Relaxed structures: GeTe

The crystal structure of GeTe was changed from rocksalt to Pnma, zinc blende or wurtzite. The composition was held, and the atoms and the lattice relaxed within each structure's symmetry.

GeTe (F-43m), unstable to distortion according to a learned potential, relaxed in rVV10 (our DFT code):
{"group": "F-43m", "cell": {"a": 6.771}, "sites": [["Ge", "4a", 0, 0, 0], ["Te", "4d", 0.25, 0.25, 0.75]]}

GeTe (P63mc), unstable to distortion according to a learned potential, relaxed in rVV10 (our DFT code):
{"group": "P6_3mc", "cell": {"a": 5.109, "c": 6.324}, "sites": [["Ge", "2b", "1/3", "2/3", 0.9643], ["Te", "2b", "1/3", "2/3", 0.4117]]}

GeTe (P63mc), unstable to distortion according to a learned potential, relaxed in LDA (Quantum ESPRESSO):
{"group": "P6_3mc", "cell": {"a": 4.952, "c": 5.926}, "sites": [["Ge", "2b", "1/3", "2/3", 0.9468], ["Te", "2b", "1/3", "2/3", 0.4292]]}
